Relaxed structures: Sn2SSe3

One point defect at a time was put into Sn2SSe3: Sn-on-S antisite; Sn-on-Se antisite (site 2 of 3); Se interstitial. The perfect cell has 24 atoms. Its lattice was held, and the atoms relaxed.

A neutral Sn-on-S antisite in Sn2SSe3 (Pm), 24-atom cell, relaxed in PBE+D3(BJ) (VASP):
24
Lattice="-5.9614 0 6.5705 5.9629 0 6.5726 -5.9621 7.6 -0.001" pbc="T T T"
Se -1.481 1.867 1.159
S -4.746 3.949 2.218
Sn 0.318 1.932 3.26
Sn -6.525 5.488 3.342
Se -1.699 0.102 4.246
Se -1.47 3.711 4.275
Se -4.566 5.816 5.208
Se -4.249 2.027 5.298
Se 1.54 1.921 5.862
Sn -0.202 0.006 6.514
Sn 0.022 3.982 6.511
Sn -5.904 3.717 6.572
Sn -5.6 0.038 6.765
Se -1.689 5.782 7.537
Se -7.639 5.603 7.647
Se -1.844 1.82 7.752
S -4.374 4.017 8.622
S 1.348 0.018 8.662
Sn -9.418 7.496 9.036
Sn -0.024 1.858 9.826
Sn -5.891 5.695 9.798
Se -1.813 3.529 11.034
Se -7.424 7.547 11.157
Se -4.225 5.639 11.899

A neutral Sn-on-Se antisite (site 2 of 3) in Sn2SSe3 (Pm), 24-atom cell, relaxed in PBE+D3(BJ) (VASP):
24
Lattice="-5.9614 0 6.5705 5.9629 0 6.5726 -5.9621 7.6 -0.001" pbc="T T T"
Se -1.711 1.974 1.17
S 1.247 0 2.046
S -4.34 4.004 2.184
Sn -0.101 1.885 3.299
Sn -6.063 5.715 3.298
Se -1.52 3.961 4.37
Se -1.626 0 4.523
Se 1.703 1.848 5.401
Se -4.259 5.752 5.4
Se -4.199 1.886 5.588
Sn 5.551 0 6.223
Sn -5.923 3.717 6.625
Sn 0.039 3.883 6.626
Sn 0.112 0 6.661
Se -1.71 5.626 7.742
Se -1.445 1.822 7.955
Se -7.407 5.778 7.954
S -4.339 3.596 8.756
S 1.667 0 8.864
Sn 0.483 2.095 9.857
Sn -5.48 5.505 9.856
Sn -2.639 0 10.209
Se -1.519 3.639 10.941
Se -4.198 5.714 12.159

A neutral Se interstitial in Sn2SSe3 (Pm), 24-atom cell, relaxed in PBE+D3(BJ) (VASP):
25
Lattice="-5.9614 0 6.5705 5.9629 0 6.5726 -5.9621 7.6 -0.001" pbc="T T T"
Se -1.67 1.874 1.024
S -4.499 3.747 2.048
Sn -0.052 1.982 3.204
Sn -6.349 5.586 3.167
Se -4.041 6.598 3.618
Se -1.612 0.06 4.35
Se -1.599 3.882 4.334
Se 1.609 1.851 5.35
Se -4.339 2.046 5.397
Se -4.285 5.62 5.93
Sn -5.858 0.07 6.472
Sn 0.099 3.771 6.476
Sn -0.019 0.009 6.579
Sn -6.104 3.785 6.589
Se -1.563 5.778 7.492
Se -1.56 1.968 7.603
Se -7.63 5.756 7.676
S -4.324 0.555 8.419
S 1.503 0.016 8.735
S -4.552 3.856 8.717
Sn 0.151 1.932 9.721
Sn -5.909 5.734 9.78
Se -1.473 0.093 10.896
Se -1.685 3.707 10.9
Se -4.288 5.725 11.977
